Relaxed structures: Pb5S4Se

In Pb5S4Se, every Pb atom was replaced by Ge or Sn. Each began in the structure of Pb5S4Se, and the atoms and the lattice relaxed within its symmetry.

Pb5S4Se (R-3m), relaxed in r2SCAN (our DFT code):
{"group": "R-3m", "cell": {"a": 4.253, "c": 52.08}, "sites": [["Pb", "3a", 0, 0, 0], ["Pb", "6c", 0, 0, 0.202], ["Pb", "6c", 0, 0, 0.3991], ["S", "6c", 0, 0, 0.0986], ["S", "6c", 0, 0, 0.3005], ["Se", "3b", 0, 0, 0.5]]}

Pb5S4Se (R-3m), relaxed in N12 (VASP):
{"group": "R-3m", "cell": {"a": 4.222, "c": 51.734}, "sites": [["Pb", "3a", 0, 0, 0], ["Pb", "6c", 0, 0, 0.202], ["Pb", "6c", 0, 0, 0.399], ["S", "6c", 0, 0, 0.0985], ["S", "6c", 0, 0, 0.3005], ["Se", "3b", 0, 0, 0.5]]}

Pb5S4Se (R-3m), relaxed in vdW-DF-cx (VASP):
{"group": "R-3m", "cell": {"a": 4.21, "c": 51.552}, "sites": [["Pb", "3a", 0, 0, 0], ["Pb", "6c", 0, 0, 0.2021], ["Pb", "6c", 0, 0, 0.399], ["S", "6c", 0, 0, 0.0985], ["S", "6c", 0, 0, 0.3005], ["Se", "3b", 0, 0, 0.5]]}

Pb5S4Se (R-3m), relaxed in r2SCAN+rVV10 (our DFT code):
{"group": "R-3m", "cell": {"a": 4.229, "c": 51.783}, "sites": [["Pb", "3a", 0, 0, 0], ["Pb", "6c", 0, 0, 0.202], ["Pb", "6c", 0, 0, 0.399], ["S", "6c", 0, 0, 0.0986], ["S", "6c", 0, 0, 0.3005], ["Se", "3b", 0, 0, 0.5]]}

Pb5S4Se (R-3m), relaxed in HSE06 (our DFT code):
{"group": "R-3m", "cell": {"a": 4.248, "c": 52.055}, "sites": [["Pb", "3a", 0, 0, 0], ["Pb", "6c", 0, 0, 0.2019], ["Pb", "6c", 0, 0, 0.3991], ["S", "6c", 0, 0, 0.0986], ["S", "6c", 0, 0, 0.3005], ["Se", "3b", 0, 0, 0.5]]}

Pb5S4Se (R-3m), relaxed in HISS+SOC (our DFT code):
{"group": "R-3m", "cell": {"a": 4.224, "c": 51.749}, "sites": [["Pb", "3a", 0, 0, 0], ["Pb", "6c", 0, 0, 0.2019], ["Pb", "6c", 0, 0, 0.3991], ["S", "6c", 0, 0, 0.0986], ["S", "6c", 0, 0, 0.3005], ["Se", "3b", 0, 0, 0.5]]}

Pb5S4Se (R-3m), relaxed in LDA (CP2K):
{"group": "R-3m", "cell": {"a": 4.135, "c": 50.62}, "sites": [["Pb", "3a", 0, 0, 0], ["Pb", "6c", 0, 0, 0.202], ["Pb", "6c", 0, 0, 0.399], ["S", "6c", 0, 0, 0.0986], ["S", "6c", 0, 0, 0.3005], ["Se", "3b", 0, 0, 0.5]]}

Ge5S4Se (R-3m), unstable to distortion according to a learned potential, relaxed in PBEsol (our DFT code):
{"group": "R-3m", "cell": {"a": 3.807, "c": 46.597}, "sites": [["Ge", "3a", 0, 0, 0], ["Ge", "6c", 0, 0, 0.2023], ["Ge", "6c", 0, 0, 0.3989], ["S", "6c", 0, 0, 0.0982], ["S", "6c", 0, 0, 0.3006], ["Se", "3b", 0, 0, 0.5]]}

Ge5S4Se (R-3m), unstable to distortion according to a learned potential, relaxed in N12 (VASP):
{"group": "R-3m", "cell": {"a": 3.811, "c": 46.682}, "sites": [["Ge", "3a", 0, 0, 0], ["Ge", "6c", 0, 0, 0.2022], ["Ge", "6c", 0, 0, 0.3989], ["S", "6c", 0, 0, 0.0983], ["S", "6c", 0, 0, 0.3005], ["Se", "3b", 0, 0, 0.5]]}

Ge5S4Se (R-3m), unstable to distortion according to a learned potential, relaxed in vdW-DF-cx (VASP):
{"group": "R-3m", "cell": {"a": 3.841, "c": 47.027}, "sites": [["Ge", "3a", 0, 0, 0], ["Ge", "6c", 0, 0, 0.2023], ["Ge", "6c", 0, 0, 0.3989], ["S", "6c", 0, 0, 0.0982], ["S", "6c", 0, 0, 0.3006], ["Se", "3b", 0, 0, 0.5]]}

Ge5S4Se (R-3m), unstable to distortion according to a learned potential, relaxed in r2SCAN+rVV10 (our DFT code):
{"group": "R-3m", "cell": {"a": 3.83, "c": 46.886}, "sites": [["Ge", "3a", 0, 0, 0], ["Ge", "6c", 0, 0, 0.2022], ["Ge", "6c", 0, 0, 0.3989], ["S", "6c", 0, 0, 0.0983], ["S", "6c", 0, 0, 0.3005], ["Se", "3b", 0, 0, 0.5]]}

Ge5S4Se (R-3m), unstable to distortion according to a learned potential, relaxed in HSE06 (our DFT code):
{"group": "R-3m", "cell": {"a": 3.854, "c": 47.221}, "sites": [["Ge", "3a", 0, 0, 0], ["Ge", "6c", 0, 0, 0.2021], ["Ge", "6c", 0, 0, 0.399], ["S", "6c", 0, 0, 0.0985], ["S", "6c", 0, 0, 0.3005], ["Se", "3b", 0, 0, 0.5]]}

Ge5S4Se (R-3m), unstable to distortion according to a learned potential, relaxed in HISS+SOC (our DFT code):
{"group": "R-3m", "cell": {"a": 3.852, "c": 47.2}, "sites": [["Ge", "3a", 0, 0, 0], ["Ge", "6c", 0, 0, 0.2021], ["Ge", "6c", 0, 0, 0.399], ["S", "6c", 0, 0, 0.0985], ["S", "6c", 0, 0, 0.3005], ["Se", "3b", 0, 0, 0.5]]}

Ge5S4Se (R-3m), unstable to distortion according to a learned potential, relaxed in LDA (CP2K):
{"group": "R-3m", "cell": {"a": 3.775, "c": 46.182}, "sites": [["Ge", "3a", 0, 0, 0], ["Ge", "6c", 0, 0, 0.2023], ["Ge", "6c", 0, 0, 0.3989], ["S", "6c", 0, 0, 0.0982], ["S", "6c", 0, 0, 0.3006], ["Se", "3b", 0, 0, 0.5]]}

Sn5S4Se (R-3m), unstable to distortion according to a learned potential, relaxed in PBEsol (our DFT code):
{"group": "R-3m", "cell": {"a": 4.091, "c": 50.014}, "sites": [["S", "6c", 0, 0, 0.0983], ["S", "6c", 0, 0, 0.3005], ["Se", "3b", 0, 0, 0.5], ["Sn", "3a", 0, 0, 0], ["Sn", "6c", 0, 0, 0.2022], ["Sn", "6c", 0, 0, 0.3989]]}

Sn5S4Se (R-3m), unstable to distortion according to a learned potential, relaxed in N12 (VASP):
{"group": "R-3m", "cell": {"a": 4.108, "c": 50.289}, "sites": [["S", "6c", 0, 0, 0.0984], ["S", "6c", 0, 0, 0.3005], ["Se", "3b", 0, 0, 0.5], ["Sn", "3a", 0, 0, 0], ["Sn", "6c", 0, 0, 0.2021], ["Sn", "6c", 0, 0, 0.399]]}

Sn5S4Se (R-3m), unstable to distortion according to a learned potential, relaxed in vdW-DF-cx (VASP):
{"group": "R-3m", "cell": {"a": 4.104, "c": 50.201}, "sites": [["S", "6c", 0, 0, 0.0983], ["S", "6c", 0, 0, 0.3005], ["Se", "3b", 0, 0, 0.5], ["Sn", "3a", 0, 0, 0], ["Sn", "6c", 0, 0, 0.2022], ["Sn", "6c", 0, 0, 0.3989]]}

Sn5S4Se (R-3m), unstable to distortion according to a learned potential, relaxed in r2SCAN+rVV10 (our DFT code):
{"group": "R-3m", "cell": {"a": 4.117, "c": 50.364}, "sites": [["S", "6c", 0, 0, 0.0984], ["S", "6c", 0, 0, 0.3005], ["Se", "3b", 0, 0, 0.5], ["Sn", "3a", 0, 0, 0], ["Sn", "6c", 0, 0, 0.2021], ["Sn", "6c", 0, 0, 0.399]]}

Sn5S4Se (R-3m), unstable to distortion according to a learned potential, relaxed in HSE06 (our DFT code):
{"group": "R-3m", "cell": {"a": 4.134, "c": 50.662}, "sites": [["S", "6c", 0, 0, 0.0985], ["S", "6c", 0, 0, 0.3005], ["Se", "3b", 0, 0, 0.5], ["Sn", "3a", 0, 0, 0], ["Sn", "6c", 0, 0, 0.2021], ["Sn", "6c", 0, 0, 0.399]]}

Sn5S4Se (R-3m), unstable to distortion according to a learned potential, relaxed in HISS+SOC (our DFT code):
{"group": "R-3m", "cell": {"a": 4.124, "c": 50.622}, "sites": [["S", "6c", 0, 0, 0.0985], ["S", "6c", 0, 0, 0.3005], ["Se", "3b", 0, 0, 0.5], ["Sn", "3a", 0, 0, 0], ["Sn", "6c", 0, 0, 0.202], ["Sn", "6c", 0, 0, 0.399]]}

Sn5S4Se (R-3m), unstable to distortion according to a learned potential, relaxed in LDA (CP2K):
{"group": "R-3m", "cell": {"a": 4.058, "c": 49.605}, "sites": [["S", "6c", 0, 0, 0.0984], ["S", "6c", 0, 0, 0.3005], ["Se", "3b", 0, 0, 0.5], ["Sn", "3a", 0, 0, 0], ["Sn", "6c", 0, 0, 0.2021], ["Sn", "6c", 0, 0, 0.399]]}

Sn5S4Se (R-3m), held on the lattice of Pb5S4Se, relaxed in r2SCAN (our DFT code):
{"group": "R-3m", "cell": {"a": 4.253, "c": 52.076}, "sites": [["S", "6c", 0, 0, 0.0985], ["S", "6c", 0, 0, 0.3005], ["Se", "3b", 0, 0, 0.5], ["Sn", "3a", 0, 0, 0], ["Sn", "6c", 0, 0, 0.202], ["Sn", "6c", 0, 0, 0.399]]}

Sn5S4Se (R-3m), held on the lattice of Pb5S4Se, relaxed in PBEsol (our DFT code):
{"group": "R-3m", "cell": {"a": 4.201, "c": 51.448}, "sites": [["S", "6c", 0, 0, 0.0984], ["S", "6c", 0, 0, 0.3005], ["Se", "3b", 0, 0, 0.5], ["Sn", "3a", 0, 0, 0], ["Sn", "6c", 0, 0, 0.2021], ["Sn", "6c", 0, 0, 0.399]]}

Sn5S4Se (R-3m), held on the lattice of Pb5S4Se, relaxed in N12 (VASP):
{"group": "R-3m", "cell": {"a": 4.222, "c": 51.732}, "sites": [["S", "6c", 0, 0, 0.0985], ["S", "6c", 0, 0, 0.3005], ["Se", "3b", 0, 0, 0.5], ["Sn", "3a", 0, 0, 0], ["Sn", "6c", 0, 0, 0.202], ["Sn", "6c", 0, 0, 0.399]]}

Sn5S4Se (R-3m), held on the lattice of Pb5S4Se, relaxed in vdW-DF-cx (VASP):
{"group": "R-3m", "cell": {"a": 4.21, "c": 51.555}, "sites": [["S", "6c", 0, 0, 0.0984], ["S", "6c", 0, 0, 0.3005], ["Se", "3b", 0, 0, 0.5], ["Sn", "3a", 0, 0, 0], ["Sn", "6c", 0, 0, 0.2021], ["Sn", "6c", 0, 0, 0.399]]}

Sn5S4Se (R-3m), held on the lattice of Pb5S4Se, relaxed in r2SCAN+rVV10 (our DFT code):
{"group": "R-3m", "cell": {"a": 4.229, "c": 51.787}, "sites": [["S", "6c", 0, 0, 0.0985], ["S", "6c", 0, 0, 0.3005], ["Se", "3b", 0, 0, 0.5], ["Sn", "3a", 0, 0, 0], ["Sn", "6c", 0, 0, 0.202], ["Sn", "6c", 0, 0, 0.399]]}

Sn5S4Se (R-3m), held on the lattice of Pb5S4Se, relaxed in HSE06 (our DFT code):
{"group": "R-3m", "cell": {"a": 4.248, "c": 52.051}, "sites": [["S", "6c", 0, 0, 0.0986], ["S", "6c", 0, 0, 0.3004], ["Se", "3b", 0, 0, 0.5], ["Sn", "3a", 0, 0, 0], ["Sn", "6c", 0, 0, 0.202], ["Sn", "6c", 0, 0, 0.3991]]}

Sn5S4Se (R-3m), held on the lattice of Pb5S4Se, relaxed in HISS+SOC (our DFT code):
{"group": "R-3m", "cell": {"a": 4.224, "c": 51.75}, "sites": [["S", "6c", 0, 0, 0.0986], ["S", "6c", 0, 0, 0.3004], ["Se", "3b", 0, 0, 0.5], ["Sn", "3a", 0, 0, 0], ["Sn", "6c", 0, 0, 0.202], ["Sn", "6c", 0, 0, 0.3991]]}

Sn5S4Se (R-3m), held on the lattice of Pb5S4Se, relaxed in LDA (CP2K):
{"group": "R-3m", "cell": {"a": 4.135, "c": 50.615}, "sites": [["S", "6c", 0, 0, 0.0985], ["S", "6c", 0, 0, 0.3005], ["Se", "3b", 0, 0, 0.5], ["Sn", "3a", 0, 0, 0], ["Sn", "6c", 0, 0, 0.202], ["Sn", "6c", 0, 0, 0.399]]}
